Relaxed structures from a DFT study of Na on Ta's site in LiTaO3 (R3c)

They can include metastable forms and reference structures, such as a clean host or a free molecule. Learned potentials proposed many of the starting structures, and made any amorphous part.

A periodic cell (Li16NaO48Ta15, charge -4), relaxed in r2SCAN:
80
Lattice="5.1374 -8.8982 0 -5.1374 -8.8982 0 -5.1374 -2.9661 -9.201" pbc="T T T"
Li -5.151 -11.802 -9.17
Li -2.61 -7.452 -9.179
Li -7.647 -7.43 -9.172
Li -0.002 -11.861 -8.925
Ta -5.139 -14.83 -8.494
Ta -7.744 -10.371 -8.483
Ta -2.562 -10.413 -8.476
Ta -5.11 -5.901 -8.477
O -4.227 -19.323 -7.662
O -1.705 -11.795 -7.662
O -4.337 -4.472 -7.664
O -4.135 -16.14 -7.491
O -6.771 -15.034 -7.488
O -1.62 -15.018 -7.473
O -4.489 -13.3 -7.496
O -6.723 -11.683 -7.477
O -4.249 -10.576 -7.522
O -1.921 -8.874 -7.478
O -7.041 -8.82 -7.526
O -4.121 -7.284 -7.521
Li -5.139 -8.895 -6.922
Li -2.465 -13.31 -6.8
Li -0.049 -9.053 -6.755
Li -2.679 -4.323 -6.743
Na -0.006 -11.868 -6.298
Ta -2.584 -16.304 -6.184
Ta -5.139 -11.883 -6.183
Ta -2.553 -7.401 -6.181
O -3.554 -17.635 -5.21
O -3.259 -14.801 -5.205
O -6.101 -13.211 -5.204
O -3.499 -12.054 -5.211
O -5.776 -10.334 -5.203
O -3.565 -8.727 -5.197
O -6.067 -7.618 -5.198
O -0.919 -7.573 -5.198
O -3.216 -5.894 -5.211
O -0.72 -10.23 -5.054
O -3.36 -3.156 -5.058
O -1.044 -13.312 -5.047
Li -2.564 -10.4 -4.612
Li 2.549 -10.37 -4.617
Li -5.113 -5.921 -4.62
Li -0.003 -5.927 -4.465
Ta -2.51 -13.357 -3.901
Ta -5.138 -8.896 -3.869
Ta -0.034 -8.94 -3.892
Ta -2.592 -4.388 -3.886
Li -0.008 -11.86 -3.746
O -1.637 -18.009 -2.904
O 0.889 -13.555 -2.921
O -4.253 -13.542 -2.927
O -1.918 -11.777 -2.931
O -4.128 -10.203 -2.905
O 1.031 -10.245 -2.925
O -4.506 -7.36 -2.913
O 0.674 -7.339 -2.925
O -1.554 -5.806 -2.929
O -1.628 -14.684 -2.797
O -1.632 -9.042 -2.801
O -1.869 -2.954 -2.805
Li -2.547 -7.36 -2.205
Li 2.518 -7.418 -2.197
Li 0.039 -2.999 -2.201
Ta -0.017 -14.8 -1.571
Ta -2.532 -10.384 -1.573
Ta 2.548 -10.406 -1.57
Ta 0.001 -5.928 -1.631
O -3.556 -11.751 -0.681
O 1.875 -8.838 -0.681
O -3.459 -6.095 -0.678
O -0.992 -16.151 -0.609
O -3.215 -8.856 -0.612
O -1.002 -7.248 -0.631
O 1.642 -6.137 -0.626
O -0.641 -4.404 -0.625
O -0.929 -1.679 -0.604
O -0.664 -13.329 -0.529
O 1.609 -11.703 -0.526
O -0.943 -10.549 -0.522

A periodic cell (Li16NaO48Ta15, charge -2), relaxed in r2SCAN:
80
Lattice="5.1374 -8.8982 0 -5.1374 -8.8982 0 -5.1374 -2.9661 -9.201" pbc="T T T"
Li -5.186 -11.886 -9.155
Li -2.635 -7.469 -9.154
Li -0.07 -11.914 -8.928
Ta -5.189 -14.866 -8.497
Ta -2.602 -10.422 -8.495
Ta -5.116 -5.945 -8.519
Ta -7.797 -10.419 -8.418
O -1.788 -11.839 -7.692
O -4.282 -19.355 -7.631
O -1.655 -15.062 -7.567
O -4.47 -4.484 -7.647
O -4.152 -16.119 -7.472
O -6.829 -15.02 -7.522
O -4.537 -13.311 -7.535
O -6.725 -11.745 -7.462
O -4.279 -10.585 -7.528
O -7.046 -8.877 -7.477
O -1.954 -8.872 -7.518
O -4.145 -7.303 -7.547
Li -2.656 -13.419 -7.081
Li -5.13 -8.915 -6.889
Li -2.718 -4.418 -6.91
Li -0.075 -9.016 -6.79
Na -0.171 -11.822 -6.304
Ta -2.535 -16.329 -6.228
Ta -5.149 -11.897 -6.2
Ta -2.578 -7.427 -6.198
O -3.197 -3.084 -5.407
O -2.97 -14.647 -5.283
O -3.411 -12.076 -5.258
O -3.563 -17.543 -5.186
O -5.772 -10.363 -5.208
O -0.773 -10.096 -5.172
O -3.579 -8.738 -5.206
O -6.033 -7.635 -5.219
O -0.946 -7.516 -5.227
O -3.237 -5.899 -5.225
O -6.043 -13.213 -5.149
O 0.822 -12.475 -4.553
Li -2.561 -10.38 -4.621
Li 2.554 -10.301 -4.529
Li -5.033 -6.109 -4.414
Li -0.123 -5.975 -4.434
Ta -5.153 -8.936 -3.878
Ta -0.083 -8.929 -3.939
Ta -2.608 -4.42 -3.921
Ta -2.74 -13.321 -3.815
O -1.488 -14.556 -3.014
O -1.879 -11.802 -3.012
O 0.629 -7.251 -2.987
O -1.67 -18.004 -2.938
O -4.287 -13.476 -2.898
O -4.144 -10.254 -2.926
O 0.994 -10.187 -2.94
O -4.524 -7.404 -2.903
O -1.586 -5.779 -2.941
O -1.984 -2.902 -2.926
O -1.675 -9.046 -2.824
Li 0.079 -11.893 -2.679
O 1.056 -13.682 -2.639
Li 2.491 -7.416 -2.257
Li -2.603 -7.372 -2.232
Li -0.103 -2.951 -2.179
Ta -2.574 -10.373 -1.589
Ta 2.512 -10.366 -1.58
Ta -0.081 -6.032 -1.571
Ta 0.001 -14.854 -1.525
O -1.079 -16.202 -0.663
O -3.575 -11.766 -0.699
O 1.807 -8.827 -0.704
O 1.609 -6.127 -0.668
O -0.694 -4.43 -0.688
O -0.959 -1.715 -0.67
O 1.539 -11.695 -0.596
O -0.955 -10.611 -0.602
O -3.232 -8.912 -0.568
O -1.032 -7.318 -0.604
O -3.478 -6.192 -0.591
O -0.702 -13.369 -0.531
Li -2.562 -4.45 -0.107

A periodic cell (Li16NaO48Ta15), relaxed in r2SCAN:
80
Lattice="5.1374 -8.8982 0 -5.1374 -8.8982 0 -5.1374 -2.9661 -9.201" pbc="T T T"
Li -2.622 -16.328 -9.189
Li -5.172 -11.884 -9.143
Li -0.088 -11.827 -9.05
Li -2.56 -7.407 -9.118
Ta -5.177 -6.105 -8.567
Ta -5.159 -14.843 -8.482
Ta -2.585 -10.41 -8.495
Ta -7.775 -10.34 -8.425
O -1.739 -11.844 -7.763
O -4.258 -19.218 -7.644
O -4.092 -16.091 -7.488
O -6.792 -15.08 -7.514
O -1.59 -14.969 -7.452
O -4.553 -13.282 -7.526
O -4.251 -10.578 -7.512
O -1.886 -8.911 -7.504
O -7.034 -8.787 -7.509
O -4.128 -7.3 -7.504
O -6.742 -11.667 -7.437
O -4.352 -4.521 -7.429
Li -2.644 -13.353 -7.026
Li -7.575 -13.35 -6.89
Li -5.132 -8.901 -6.867
Li 0.005 -8.825 -6.828
Na -0.249 -11.48 -6.332
Ta -2.538 -16.309 -6.16
Ta -5.152 -11.84 -6.198
Ta -2.525 -7.501 -6.166
O -4.714 -4.514 -6
O -3.691 -3.639 -5.417
O -0.845 -7.562 -5.252
O -3.549 -17.583 -5.174
O -3.09 -14.684 -5.21
O -6.148 -13.173 -5.202
O -3.436 -12.099 -5.239
O -5.789 -10.342 -5.186
O -3.578 -8.795 -5.209
O -6.028 -7.621 -5.197
O -3.087 -6.083 -5.056
O -0.895 -10.113 -5.006
Li 0.001 -5.979 -4.598
Li -2.649 -10.412 -4.527
Li -4.984 -6.086 -4.493
Li 2.605 -10.229 -4.42
Ta -5.125 -8.909 -3.871
Ta -0.08 -8.944 -3.898
Ta -2.777 -13.309 -3.759
Ta -2.545 -4.53 -3.848
O -1.558 -14.577 -2.992
O 0.891 -13.559 -2.953
O -2.004 -2.896 -3.004
O -1.642 -18.016 -2.921
O -1.939 -11.799 -2.93
O -4.124 -10.223 -2.895
O 1.012 -10.232 -2.943
O -4.509 -7.362 -2.924
O 0.66 -7.238 -2.948
O -4.336 -13.429 -2.838
O -1.586 -5.787 -2.847
O -1.645 -8.996 -2.728
Li -2.565 -16.305 -2.304
Li -0.008 -11.852 -2.349
Li -2.613 -7.373 -2.19
Li -0.107 -2.859 -2.244
Ta -0.009 -14.822 -1.585
Ta 2.523 -10.354 -1.569
Ta 0.006 -6.079 -1.56
Ta -2.573 -10.311 -1.542
O -1.057 -16.139 -0.698
O 1.822 -8.808 -0.724
O -3.466 -6.118 -0.692
O -0.647 -13.304 -0.603
O -3.59 -11.667 -0.557
O 1.554 -11.7 -0.608
O -0.942 -10.595 -0.585
O -0.993 -7.299 -0.574
O 1.645 -6.069 -0.619
O -0.706 -4.451 -0.59
O -0.942 -1.735 -0.639
O -3.263 -8.858 -0.529

A periodic cell (Li16NaO48Ta15, charge +2), relaxed in r2SCAN:
80
Lattice="5.1374 -8.8982 0 -5.1374 -8.8982 0 -5.1374 -2.9661 -9.201" pbc="T T T"
Li -5.183 -11.827 -9.112
Li -0.035 -11.761 -8.965
Ta -5.143 -6.119 -8.617
Ta -5.073 -14.82 -8.465
Ta -2.543 -10.46 -8.48
Ta -7.77 -10.38 -8.466
O -1.625 -11.817 -7.711
O -6.75 -15.101 -7.556
O -1.601 -15.058 -7.583
O -4.16 -19.435 -7.509
O -4.072 -16.125 -7.49
O -6.641 -11.631 -7.529
O -1.811 -8.904 -7.489
O -6.953 -8.845 -7.527
O -4.097 -7.32 -7.545
O -4.516 -13.302 -7.425
O -4.174 -10.572 -7.447
O -4.117 -4.657 -7.346
Li -7.362 -13.333 -7.213
Li -2.524 -13.366 -7.095
Li 0.06 -9.078 -6.755
Li -5.066 -8.909 -6.845
Ta -2.458 -16.429 -6.297
Ta -2.462 -7.56 -6.313
Ta -5.133 -11.786 -6.155
Na -0.192 -11.834 -6.097
O -4.235 -4.827 -5.931
O -2.922 -14.623 -5.293
O -1.674 -13.775 -5.346
O -6.359 -13.075 -5.26
O -3.301 -5.836 -5.308
O -3.568 -17.498 -5.198
O -5.796 -10.282 -5.175
O -3.552 -8.706 -5.218
O -6.028 -7.627 -5.207
O -3.577 -12.012 -5.068
O -0.774 -10.061 -5.122
O -0.987 -7.43 -5.136
Li -2.577 -10.318 -4.56
Li -0.204 -14.867 -4.451
Li -0.059 -5.882 -4.476
Li -2.482 -18.949 -4.378
Ta -5.066 -8.853 -3.866
Ta -0.061 -8.912 -3.895
Ta -2.481 -4.476 -3.755
Ta -2.665 -13.194 -3.67
O 0.867 -13.458 -3.097
O 1.077 -10.176 -2.953
O 0.696 -7.224 -2.97
O -1.588 -17.977 -2.886
O -4.345 -13.48 -2.906
O -1.831 -11.729 -2.877
O -4.072 -10.171 -2.904
O -4.483 -7.276 -2.944
O -1.613 -5.796 -2.879
O -1.934 -2.892 -2.917
O -1.618 -14.578 -2.832
O -1.619 -9.004 -2.757
Li -2.538 -16.277 -2.342
Li -5.142 -11.748 -2.289
Li 0.079 -11.807 -2.244
Li -2.582 -7.378 -2.169
Ta -0.002 -14.808 -1.569
Ta 0.1 -6.067 -1.559
Ta -2.535 -10.286 -1.526
Ta 2.596 -10.297 -1.549
O 1.861 -8.783 -0.669
O -0.983 -16.105 -0.621
O -0.57 -13.236 -0.642
O -3.558 -11.678 -0.617
O 1.587 -11.643 -0.61
O -0.979 -7.275 -0.634
O -3.458 -6.09 -0.649
O 1.687 -6.073 -0.576
O -0.663 -4.437 -0.649
O -0.892 -1.684 -0.584
O -0.936 -10.54 -0.514
O -3.27 -8.831 -0.548
Li -2.571 -4.422 -0.059
Li -2.484 -13.294 -0.034

A periodic cell (Li16NaO48Ta15, charge +2, atomic moments summing to 1.7 μB), relaxed in r2SCAN:
80
Lattice="5.1374 -8.8982 0 -5.1374 -8.8982 0 -5.1374 -2.9661 -9.201" pbc="T T T"
Li -7.62 -16.278 -9.134
Li -5.157 -11.867 -9.087
Li -0.097 -11.768 -9.047
Ta -5.205 -6.208 -8.759
Ta -5.086 -14.818 -8.454
Ta -2.546 -10.407 -8.457
Ta -7.781 -10.422 -8.415
O -1.664 -11.82 -7.73
O -4.364 -4.376 -7.652
O -1.591 -15.066 -7.614
O -4.177 -19.432 -7.461
O -4.066 -16.112 -7.466
O -6.756 -15.07 -7.533
O -6.687 -11.687 -7.455
O -4.204 -10.568 -7.457
O -6.942 -8.866 -7.516
O -1.901 -8.851 -7.475
O -4.115 -7.181 -7.528
O -4.517 -13.294 -7.428
Li -2.53 -13.398 -7.109
Li -7.199 -13.413 -6.863
Li 0.008 -9.02 -6.788
Li -5.029 -8.873 -6.83
O -4.026 -4.296 -6.446
Ta -2.441 -16.441 -6.293
Ta -2.492 -7.452 -6.195
Ta -5.097 -11.775 -6.138
Na -0.435 -11.772 -6.006
O -2.789 -14.578 -5.332
O -1.532 -13.759 -5.329
O -3.541 -17.511 -5.189
O -6.257 -13.097 -5.186
O -5.782 -10.285 -5.162
O -3.559 -8.7 -5.208
O -6.002 -7.615 -5.211
O -0.913 -7.426 -5.151
O -3.198 -5.871 -5.183
O -3.532 -12.02 -5.073
O -0.842 -10.001 -5.124
Li -2.615 -10.307 -4.524
Li -5.134 -5.98 -4.523
Li -0.013 -5.887 -4.467
Li -2.483 -19.026 -4.399
Ta -0.064 -8.913 -3.903
Ta -5.084 -8.849 -3.856
Ta -2.483 -4.582 -3.75
Ta -2.637 -13.227 -3.661
O 0.868 -13.483 -3.046
O 1.045 -10.205 -2.964
O 0.726 -7.259 -2.97
O -1.993 -2.91 -2.966
O -1.603 -17.986 -2.897
O -4.331 -13.515 -2.919
O -1.823 -11.739 -2.884
O -4.065 -10.169 -2.913
O -4.484 -7.291 -2.917
O -1.633 -14.597 -2.795
O -1.595 -5.867 -2.838
O -1.614 -9.003 -2.738
Li -5.18 -11.754 -2.456
Li -2.517 -16.315 -2.305
Li 0.074 -11.83 -2.232
Li -2.61 -7.41 -2.134
Ta 0 -14.807 -1.556
Ta 2.557 -10.317 -1.576
Ta 0.091 -6.143 -1.563
Ta -2.53 -10.306 -1.528
O -3.565 -11.722 -0.654
O 1.874 -8.784 -0.686
O -0.755 -4.519 -0.702
O -1.003 -16.099 -0.611
O -0.571 -13.25 -0.605
O 1.581 -11.656 -0.596
O -0.966 -7.327 -0.591
O -3.471 -6.135 -0.617
O 1.664 -6.056 -0.563
O -0.9 -1.719 -0.645
O -0.928 -10.559 -0.528
O -3.276 -8.861 -0.525
Li 2.489 -13.362 -0.037

A periodic cell (Li16NaO48Ta15, charge +4), relaxed in r2SCAN:
80
Lattice="5.1374 -8.8982 0 -5.1374 -8.8982 0 -5.1374 -2.9661 -9.201" pbc="T T T"
Li -2.561 -7.45 -9.175
Li -5.056 -11.98 -9.138
Li -2.674 -16.31 -9.016
Ta -5.153 -14.824 -8.451
Ta -2.626 -10.461 -8.514
Ta -7.469 -10.446 -8.463
Ta -5.231 -5.976 -8.522
O -4.278 -18.816 -8.276
O -1.616 -11.733 -7.709
O -2.009 -8.858 -7.63
O -4.064 -16.076 -7.461
O -4.536 -13.281 -7.5
O -4.307 -10.635 -7.544
O -7.054 -8.866 -7.456
O -4.254 -7.337 -7.503
O -6.742 -15.141 -7.431
O -1.601 -14.963 -7.403
O -6.8 -11.754 -7.334
O -4.338 -4.518 -7.309
Li -5.271 -17.514 -7.147
Li -2.572 -13.274 -7.022
Li -5.203 -8.976 -6.783
Li -2.412 -4.569 -6.755
Na 0.063 -11.17 -6.468
Ta -2.77 -7.527 -6.317
Ta -2.56 -16.319 -6.098
Ta -5.101 -11.868 -6.139
O 0.335 -13.282 -5.908
O -0.887 -9.55 -5.329
O -0.955 -8.052 -5.344
O -3.767 -3.585 -5.264
O -3.147 -14.706 -5.164
O -6.109 -13.196 -5.153
O -3.365 -12.06 -5.246
O -5.76 -10.368 -5.166
O -3.628 -8.808 -5.204
O -6.041 -7.627 -5.165
O -3.532 -17.623 -5.109
O -3.023 -6.074 -5.122
Li -5.128 -14.846 -4.603
Li -4.985 -6.088 -4.594
Li -2.596 -10.309 -4.484
Li -2.459 -19.198 -4.43
Ta -2.801 -13.265 -3.795
Ta -5.145 -8.913 -3.828
Ta -2.521 -4.554 -3.818
Ta 0.102 -8.899 -3.675
O -1.559 -14.566 -3.054
O -1.895 -11.803 -2.959
O -1.967 -2.932 -2.965
O -1.667 -18.066 -2.911
O 0.999 -10.354 -2.939
O -4.091 -10.205 -2.86
O -4.51 -7.374 -2.87
O 0.665 -7.251 -2.949
O -1.566 -5.878 -2.872
O 1.011 -13.647 -2.772
O -4.351 -13.404 -2.834
O -1.569 -9.09 -2.784
Li -2.608 -7.493 -2.45
Li 2.546 -7.479 -2.257
Li -0.082 -2.814 -2.288
Li 0.004 -11.923 -2.227
Ta -0.22 -14.806 -1.685
Ta -2.569 -10.382 -1.505
Ta 2.549 -10.431 -1.549
Ta -0.013 -5.904 -1.535
O -1.177 -16.165 -0.783
O 1.826 -8.87 -0.725
O 1.611 -6.079 -0.674
O -0.67 -13.305 -0.601
O 1.57 -11.734 -0.574
O -0.914 -10.612 -0.568
O -0.965 -7.292 -0.571
O -0.912 -1.711 -0.609
O -3.576 -11.685 -0.502
O -3.176 -8.865 -0.519
O -0.753 -4.427 -0.535
O 1.381 -15.124 -0.283
Li -0.086 -17.682 -0.088

A periodic cell (Li16NaO48Ta15, charge +1, atomic moments summing to 0.9 μB), relaxed in r2SCAN:
80
Lattice="5.1374 -8.8982 0 -5.1374 -8.8982 0 -5.1374 -2.9661 -9.201" pbc="T T T"
Li -2.679 -16.35 -9.167
Li -5.188 -11.891 -9.13
Li -0.09 -11.784 -9.104
Li -2.551 -7.387 -9.131
Ta -5.226 -6.144 -8.627
Ta -5.15 -14.845 -8.482
Ta -2.588 -10.416 -8.496
Ta -7.78 -10.347 -8.41
O -1.737 -11.861 -7.786
O -4.262 -19.296 -7.611
O -4.091 -16.097 -7.487
O -6.786 -15.091 -7.519
O -4.566 -13.284 -7.516
O -4.241 -10.571 -7.497
O -1.895 -8.906 -7.496
O -7.047 -8.784 -7.502
O -4.134 -7.257 -7.5
O -1.574 -14.947 -7.434
O -6.716 -11.654 -7.439
O -4.246 -4.497 -7.43
Li -2.67 -13.363 -7.042
Li -7.414 -13.361 -6.917
Li -5.145 -8.892 -6.846
Li 0.024 -8.859 -6.829
Na -0.34 -11.528 -6.301
Ta -2.539 -16.296 -6.155
Ta -5.134 -11.824 -6.188
Ta -2.532 -7.515 -6.182
O -4.497 -4.506 -6.081
O -3.639 -3.572 -5.486
O -3.566 -17.564 -5.173
O -3.096 -14.676 -5.201
O -6.155 -13.171 -5.199
O -3.424 -12.1 -5.235
O -5.791 -10.342 -5.177
O -3.587 -8.785 -5.209
O -6.036 -7.621 -5.183
O -0.888 -7.527 -5.213
O -3.144 -6.037 -5.098
O -0.913 -10.092 -5.04
Li -5.112 -14.862 -4.638
Li -2.658 -10.409 -4.513
Li -2.528 -19.099 -4.427
Li -5.024 -6.12 -4.41
Ta -5.122 -8.91 -3.866
Ta -0.091 -8.948 -3.904
Ta -2.516 -4.553 -3.815
Ta -2.79 -13.308 -3.743
O -1.556 -14.578 -2.995
O 0.888 -13.552 -2.986
O 1.005 -10.237 -2.95
O 0.674 -7.241 -2.953
O -2.01 -2.907 -2.998
O -1.643 -18.022 -2.914
O -1.939 -11.799 -2.931
O -4.122 -10.222 -2.892
O -4.51 -7.364 -2.91
O -4.357 -13.435 -2.82
O -1.595 -5.814 -2.834
O -1.638 -9.002 -2.724
Li -2.538 -16.309 -2.32
Li -0.02 -11.863 -2.326
Li -0.106 -2.84 -2.294
Li -2.63 -7.4 -2.16
Ta -0.013 -14.813 -1.585
Ta 2.511 -10.349 -1.572
Ta 0.018 -6.108 -1.555
Ta -2.574 -10.318 -1.538
O -1.067 -16.122 -0.698
O 1.812 -8.799 -0.725
O -3.484 -6.131 -0.672
O -0.645 -13.292 -0.616
O -3.609 -11.671 -0.556
O 1.557 -11.697 -0.606
O -0.947 -10.599 -0.577
O -1 -7.307 -0.57
O 1.636 -6.057 -0.599
O -0.767 -4.473 -0.595
O -0.945 -1.734 -0.634
O -3.263 -8.865 -0.524

A periodic cell (Li16NaO48Ta15, charge +3, atomic moments summing to 0.9 μB), relaxed in r2SCAN:
80
Lattice="5.1374 -8.8982 0 -5.1374 -8.8982 0 -5.1374 -2.9661 -9.201" pbc="T T T"
Li -2.719 -16.395 -9.118
Li -5.202 -11.9 -9.091
Li -0.051 -11.728 -8.969
Ta -5.3 -6.07 -8.658
Ta -5.139 -14.844 -8.467
Ta -2.598 -10.463 -8.52
Ta -7.786 -10.389 -8.376
O -1.684 -11.814 -7.708
O -1.97 -8.871 -7.599
O -4.261 -19.396 -7.548
O -4.098 -16.116 -7.468
O -6.762 -15.128 -7.484
O -4.542 -13.297 -7.508
O -4.248 -10.591 -7.521
O -7.092 -8.803 -7.473
O -4.252 -7.297 -7.538
O -1.586 -14.937 -7.429
O -6.695 -11.677 -7.436
O -4.224 -4.504 -7.434
Li -5.157 -17.751 -7.085
Li -2.651 -13.332 -7.006
Li -7.383 -13.39 -6.869
Li -5.237 -8.974 -6.839
Ta -2.767 -7.512 -6.355
Ta -5.1 -11.829 -6.183
Ta -2.561 -16.309 -6.127
O -4.584 -4.364 -6.128
Na -0.485 -11.326 -6.009
O -3.682 -3.542 -5.499
O -3.368 -12.067 -5.256
O -0.946 -9.424 -5.267
O -3.646 -8.788 -5.251
O -0.993 -7.944 -5.273
O -3.121 -14.674 -5.189
O -6.132 -13.178 -5.196
O -5.782 -10.354 -5.177
O -6.048 -7.61 -5.175
O -3.063 -6.038 -5.171
O -3.548 -17.552 -5.075
Li -5.076 -14.776 -4.576
Li -2.485 -19.156 -4.474
Li -2.694 -10.307 -4.446
Li -5.005 -6.111 -4.411
Ta -5.146 -8.905 -3.862
Ta -2.757 -13.304 -3.758
Ta -2.499 -4.591 -3.833
Ta 0.096 -8.863 -3.639
O -1.544 -14.565 -2.988
O 0.921 -13.598 -3.002
O -1.875 -11.753 -3.022
O 0.983 -10.357 -2.967
O -1.999 -2.937 -2.989
O -1.668 -18.051 -2.922
O -4.087 -10.202 -2.904
O -4.497 -7.374 -2.92
O 0.709 -7.214 -2.938
O -1.55 -5.866 -2.89
O -4.333 -13.435 -2.835
O -1.556 -9.036 -2.726
Li -5.217 -11.738 -2.407
Li -2.476 -16.272 -2.284
Li -0.029 -11.957 -2.255
Li -2.621 -7.442 -2.155
Ta 0.01 -14.841 -1.582
Ta 2.545 -10.406 -1.568
Ta -2.582 -10.365 -1.515
Ta -0.022 -6.029 -1.49
O -1.066 -16.137 -0.701
O 1.816 -8.848 -0.74
O -0.603 -13.297 -0.629
O -3.599 -11.705 -0.553
O 1.587 -11.718 -0.586
O -0.941 -10.625 -0.572
O -0.987 -7.289 -0.555
O -3.488 -6.171 -0.634
O 1.628 -6.076 -0.637
O -0.817 -4.444 -0.603
O -0.915 -1.69 -0.633
O -3.221 -8.88 -0.538
Li -2.503 -13.382 -0.047

A periodic cell (Li16NaO48Ta15, charge +4), relaxed in r2SCAN:
80
Lattice="5.1374 -8.8982 0 -5.1374 -8.8982 0 -5.1374 -2.9661 -9.201" pbc="T T T"
Li -2.594 -16.272 -9.187
Li -5.154 -11.878 -9.079
Li -5.042 -2.96 -9.011
Ta -5.125 -14.859 -8.577
Ta -2.688 -10.209 -8.582
Ta -7.779 -10.343 -8.475
Ta -5.154 -5.896 -8.438
Li -7.638 -13.428 -7.938
O -4.278 -19.361 -7.662
O -4.437 -4.409 -7.637
O -4.142 -16.088 -7.467
O -6.765 -15.136 -7.524
O -1.654 -15.01 -7.451
O -4.614 -13.344 -7.459
O -4.219 -10.64 -7.484
O -7.066 -8.826 -7.48
O -4.139 -7.285 -7.521
O -1.724 -11.863 -7.373
O -6.853 -11.697 -7.377
O -1.864 -8.99 -7.371
Li -5.061 -17.77 -6.963
Li -2.76 -13.499 -6.858
Li -5.162 -8.932 -6.841
Ta -2.588 -7.499 -6.264
Ta -2.531 -16.318 -6.217
Ta -5.236 -11.881 -6.164
O -1.095 -11.509 -6.225
Na -3.836 -3.004 -6.069
Li -5.11 -14.867 -5.678
O -0.873 -12.545 -5.458
O -3.713 -17.616 -5.23
O -3.148 -14.718 -5.226
O -3.53 -12.102 -5.203
O -5.78 -10.33 -5.194
O -3.602 -8.746 -5.206
O -0.961 -7.631 -5.179
O -3.301 -5.922 -5.245
O -6.101 -13.286 -5.133
O -6.115 -7.657 -5.149
Li -2.461 -18.827 -4.513
Li -2.749 -10.403 -4.489
Li -0.025 -14.958 -4.449
O -2.747 -2.836 -4.164
Ta -5.109 -8.914 -3.866
Ta -2.491 -4.842 -3.925
Ta -2.796 -13.348 -3.797
Ta 0.088 -8.591 -3.74
O -1.531 -14.577 -3.01
O 0.956 -13.624 -2.976
O -1.912 -11.807 -2.992
O -1.614 -9.118 -3.001
O -1.664 -18.041 -2.904
O -4.122 -10.239 -2.919
O 0.944 -10.085 -2.871
O -4.523 -7.382 -2.894
O -2.022 -2.976 -2.929
O -4.283 -13.458 -2.752
O -1.568 -5.997 -2.793
O 0.828 -7.248 -2.743
Li 0.07 -11.884 -2.542
Li -2.379 -16.251 -2.396
Li -2.65 -7.54 -2.197
Li 0.032 -2.864 -2.127
Ta -2.53 -10.375 -1.652
Ta 0.004 -14.813 -1.592
Ta 2.513 -10.272 -1.522
Ta -0.105 -5.888 -1.456
O -3.133 -8.831 -0.654
O -1.081 -16.125 -0.637
O -0.675 -13.295 -0.645
O 1.544 -11.695 -0.645
O -3.573 -11.638 -0.612
O -3.478 -6.1 -0.65
O -0.737 -4.352 -0.605
O -0.983 -1.716 -0.64
O -0.99 -10.551 -0.518
O 1.909 -8.843 -0.471
O -0.917 -7.269 -0.497
O 1.627 -5.974 -0.49
Li -2.565 -13.191 -0.053

A periodic cell (Li16NaO48Ta15, charge -2), relaxed in r2SCAN:
80
Lattice="5.1374 -8.8982 0 -5.1374 -8.8982 0 -5.1374 -2.9661 -9.201" pbc="T T T"
Li -7.627 -7.4 -9.16
Li -2.574 -7.415 -9.149
Li 0.065 -11.894 -8.832
Ta -5.123 -14.839 -8.459
Ta -2.457 -10.393 -8.486
Ta -7.725 -10.321 -8.525
Ta -5.11 -5.929 -8.476
O -6.598 -11.652 -7.668
O -4.37 -4.481 -7.657
O -4.163 -19.391 -7.632
O -1.675 -11.761 -7.605
O -7.026 -8.808 -7.555
O -4.149 -16.173 -7.511
O -1.643 -15.053 -7.518
O -6.785 -15.007 -7.504
O -4.197 -10.441 -7.532
O -1.89 -8.835 -7.497
O -4.107 -7.271 -7.504
O -4.517 -13.314 -7.447
Li -7.708 -13.253 -7.1
Li -5.159 -8.783 -6.888
Li -2.348 -13.339 -6.779
Li -0.03 -9.108 -6.777
Ta -5.036 -11.687 -6.363
Ta -2.594 -16.319 -6.184
Ta -2.53 -7.386 -6.162
Na 0.11 -11.907 -6.131
O -6.493 -12.879 -5.359
O -2.691 -3.278 -5.377
O -5.746 -10.27 -5.261
O -3.528 -17.672 -5.212
O -3.286 -14.838 -5.218
O -1.129 -13.384 -5.16
O -3.576 -12.079 -5.217
O -0.735 -10.154 -5.18
O -3.537 -8.715 -5.186
O -6.061 -7.621 -5.219
O -0.912 -7.527 -5.183
O -3.239 -5.885 -5.165
Li -5.168 -5.941 -4.702
Li -2.525 -10.409 -4.609
Li -7.59 -10.315 -4.536
Li 0.133 -6.101 -4.365
Ta -2.497 -13.363 -3.93
Ta -0.034 -9.003 -3.924
Ta -5.11 -8.879 -3.891
Ta -2.64 -4.539 -3.73
O -4.302 -13.587 -3.01
O -1.568 -5.828 -2.962
O -1.635 -18.037 -2.937
O 0.815 -13.472 -2.922
O -1.938 -11.807 -2.934
O 1.03 -10.293 -2.936
O -4.148 -10.219 -2.923
O 0.663 -7.367 -2.933
O -4.494 -7.334 -2.932
O -1.622 -14.699 -2.816
O -1.63 -9.098 -2.837
O -1.937 -2.995 -2.835
Li 2.513 -7.453 -2.311
Li -0.06 -11.811 -2.223
Li -2.496 -7.437 -2.193
Li 0.011 -3.042 -2.242
Ta -0.039 -14.845 -1.575
Ta -2.595 -10.388 -1.588
Ta 2.577 -10.369 -1.562
Ta 0.105 -5.936 -1.609
O -3.565 -11.765 -0.677
O 1.889 -8.826 -0.66
O -1.002 -7.229 -0.72
O -3.46 -6.076 -0.706
O -0.625 -4.417 -0.663
O -0.945 -16.193 -0.594
O -0.644 -13.314 -0.584
O 1.561 -11.683 -0.574
O -0.933 -10.625 -0.615
O -3.211 -8.852 -0.638
O 1.712 -6.113 -0.64
O -0.931 -1.696 -0.619
Li -0.091 -8.863 -0.193
